Relaxed structures: Pt8Ga

In Pt8Ga, one Pt atom in 24 (next to 2 Ga and 10 Pt) was replaced by Ni, Ag or Ir. All runs used one cell of 27 atoms, in which the atoms and the lattice relaxed.

Pt8Ga (I4/mmm), relaxed in PBEsol:
{"group": "I4/mmm", "cell": {"a": 8.266, "c": 3.923}, "sites": [["Ga", "2a", 0, 0, 0], ["Pt", "8h", 0.1637, 0.1637, 0.5], ["Pt", "8i", 0, 0.3299, 0]]}

Pt8Ga (I4/mmm), relaxed in HSE06:
{"group": "I4/mmm", "cell": {"a": 8.259, "c": 3.956}, "sites": [["Ga", "2a", 0, 0, 0], ["Pt", "8h", 0.163, 0.163, 0.5], ["Pt", "8i", 0, 0.3292, 0]]}

Pt8Ga (I4/mmm), relaxed in HSE12:
{"group": "I4/mmm", "cell": {"a": 8.238, "c": 3.96}, "sites": [["Ga", "2a", 0, 0, 0], ["Pt", "8h", 0.1627, 0.1627, 0.5], ["Pt", "8i", 0, 0.3289, 0]]}

Ni substituting for Pt (next to 2 Ga and 10 Pt) in Pt8Ga (I4/mmm), 1 in 24, spin-polarized, relaxed in r2SCAN:
{"group": "Fmm2", "cell": {"a": 11.668, "b": 11.809, "c": 11.745}, "sites": [["Ga", "4a", 0, 0, 0.0004], ["Ga", "8c", 0, 0.1682, 0.5001], ["Ni", "4a", 0, 0, 0.3287], ["Pt", "4a", 0, 0, 0.6685], ["Pt", "8c", 0, 0.1654, 0.1634], ["Pt", "8c", 0, 0.166, 0.8384], ["Pt", "8d", 0.1526, 0, 0.4963], ["Pt", "8d", 0.1639, 0, 0.1658], ["Pt", "8d", 0.1681, 0, 0.8364], ["Pt", "16e", 0.1604, 0.1645, 0.3349], ["Pt", "16e", 0.1646, 0.1664, 0.6654], ["Pt", "16e", 0.1662, 0.1653, 0.0001]]}

Ni substituting for Pt (next to 2 Ga and 10 Pt) in Pt8Ga (I4/mmm), 1 in 24, spin-polarized, relaxed in PBEsol:
{"group": "Fmm2", "cell": {"a": 11.609, "b": 11.745, "c": 11.677}, "sites": [["Ga", "4a", 0, 0, 0.0006], ["Ga", "8c", 0, 0.1666, 0.4987], ["Ni", "4a", 0, 0, 0.3293], ["Pt", "4a", 0, 0, 0.6679], ["Pt", "8c", 0, 0.1645, 0.1649], ["Pt", "8c", 0, 0.1665, 0.8375], ["Pt", "8d", 0.1552, 0, 0.4968], ["Pt", "8d", 0.1648, 0, 0.166], ["Pt", "8d", 0.1672, 0, 0.8362], ["Pt", "16e", 0.1619, 0.1647, 0.3349], ["Pt", "16e", 0.1645, 0.1667, 0.6653], ["Pt", "16e", 0.1657, 0.1657, 0.0003]]}

Ag substituting for Pt (next to 2 Ga and 10 Pt) in Pt8Ga (I4/mmm), 1 in 24, relaxed in r2SCAN:
{"group": "Fmm2", "cell": {"a": 11.792, "b": 11.812, "c": 11.766}, "sites": [["Ag", "4a", 0, 0, 0.6702], ["Ga", "4a", 0, 0, 0.9986], ["Ga", "8c", 0, 0.1679, 0.4982], ["Pt", "4a", 0, 0, 0.3336], ["Pt", "8c", 0, 0.167, 0.1619], ["Pt", "8c", 0, 0.1677, 0.8383], ["Pt", "8d", 0.159, 0, 0.5011], ["Pt", "8d", 0.1666, 0, 0.8367], ["Pt", "8d", 0.1668, 0, 0.164], ["Pt", "16e", 0.1648, 0.1668, 0.665], ["Pt", "16e", 0.1648, 0.1664, 0.3344], ["Pt", "16e", 0.1652, 0.1658, 0.9999]]}

Ag substituting for Pt (next to 2 Ga and 10 Pt) in Pt8Ga (I4/mmm), 1 in 24, relaxed in PBEsol:
{"group": "Fmm2", "cell": {"a": 11.721, "b": 11.758, "c": 11.705}, "sites": [["Ag", "4a", 0, 0, 0.6691], ["Ga", "4a", 0, 0, 0.9988], ["Ga", "8c", 0, 0.1678, 0.4985], ["Pt", "4a", 0, 0, 0.3338], ["Pt", "8c", 0, 0.1669, 0.1627], ["Pt", "8c", 0, 0.1675, 0.8375], ["Pt", "8d", 0.1605, 0, 0.5009], ["Pt", "8d", 0.1666, 0, 0.8363], ["Pt", "8d", 0.1667, 0, 0.1643], ["Pt", "16e", 0.1649, 0.1665, 0.3344], ["Pt", "16e", 0.165, 0.1669, 0.6652], ["Pt", "16e", 0.1653, 0.166, 0.9999]]}

Ir substituting for Pt (next to 2 Ga and 10 Pt) in Pt8Ga (I4/mmm), 1 in 24, relaxed in r2SCAN:
{"group": "Fmm2", "cell": {"a": 11.746, "b": 11.819, "c": 11.735}, "sites": [["Ga", "4a", 0, 0, 0.0015], ["Ga", "8c", 0, 0.1667, 0.4999], ["Ir", "4a", 0, 0, 0.6647], ["Pt", "4a", 0, 0, 0.3363], ["Pt", "8c", 0, 0.1649, 0.8362], ["Pt", "8c", 0, 0.1671, 0.1632], ["Pt", "8d", 0.1613, 0, 0.5007], ["Pt", "8d", 0.1643, 0, 0.1647], ["Pt", "8d", 0.1646, 0, 0.8342], ["Pt", "16e", 0.1635, 0.1654, 0.6646], ["Pt", "16e", 0.1636, 0.1667, 0.0002], ["Pt", "16e", 0.1648, 0.1668, 0.3352]]}

Ir substituting for Pt (next to 2 Ga and 10 Pt) in Pt8Ga (I4/mmm), 1 in 24, relaxed in PBEsol:
{"group": "Fmm2", "cell": {"a": 11.692, "b": 11.751, "c": 11.678}, "sites": [["Ga", "4a", 0, 0, 0.0013], ["Ga", "8c", 0, 0.1668, 0.4998], ["Ir", "4a", 0, 0, 0.6655], ["Pt", "4a", 0, 0, 0.3359], ["Pt", "8c", 0, 0.1646, 0.8355], ["Pt", "8c", 0, 0.1671, 0.1638], ["Pt", "8d", 0.1618, 0, 0.5007], ["Pt", "8d", 0.1644, 0, 0.1648], ["Pt", "8d", 0.1651, 0, 0.8342], ["Pt", "16e", 0.1639, 0.1655, 0.6647], ["Pt", "16e", 0.1639, 0.1666, 0.0002], ["Pt", "16e", 0.1649, 0.1668, 0.335]]}

Ir substituting for Pt (next to 2 Ga and 10 Pt) in Pt8Ga (I4/mmm), 1 in 24, relaxed in HSE06:
{"group": "Fmm2", "cell": {"a": 11.678, "b": 11.827, "c": 11.691}, "sites": [["Ga", "4a", 0, 0, 0.9983], ["Ga", "8c", 0, 0.1669, 0.5006], ["Ir", "4a", 0, 0, 0.3366], ["Pt", "4a", 0, 0, 0.6635], ["Pt", "8c", 0, 0.1652, 0.163], ["Pt", "8c", 0, 0.1674, 0.837], ["Pt", "8d", 0.1609, 0, 0.4993], ["Pt", "8d", 0.1641, 0, 0.8352], ["Pt", "8d", 0.1642, 0, 0.1659], ["Pt", "16e", 0.163, 0.1651, 0.3356], ["Pt", "16e", 0.1633, 0.1666, 0.9997], ["Pt", "16e", 0.1647, 0.1668, 0.6647]]}

Ir substituting for Pt (next to 2 Ga and 10 Pt) in Pt8Ga (I4/mmm), 1 in 24, relaxed in HSE12:
{"group": "Fmm2", "cell": {"a": 11.656, "b": 11.838, "c": 11.662}, "sites": [["Ga", "4a", 0, 0, 0.9985], ["Ga", "8c", 0, 0.1669, 0.5007], ["Ir", "4a", 0, 0, 0.3372], ["Pt", "4a", 0, 0, 0.6633], ["Pt", "8c", 0, 0.1658, 0.1626], ["Pt", "8c", 0, 0.1669, 0.8373], ["Pt", "8d", 0.1608, 0, 0.4993], ["Pt", "8d", 0.1635, 0, 0.1656], ["Pt", "8d", 0.1643, 0, 0.8353], ["Pt", "16e", 0.1625, 0.1651, 0.3357], ["Pt", "16e", 0.1632, 0.1666, 0.9996], ["Pt", "16e", 0.1648, 0.1666, 0.6646]]}
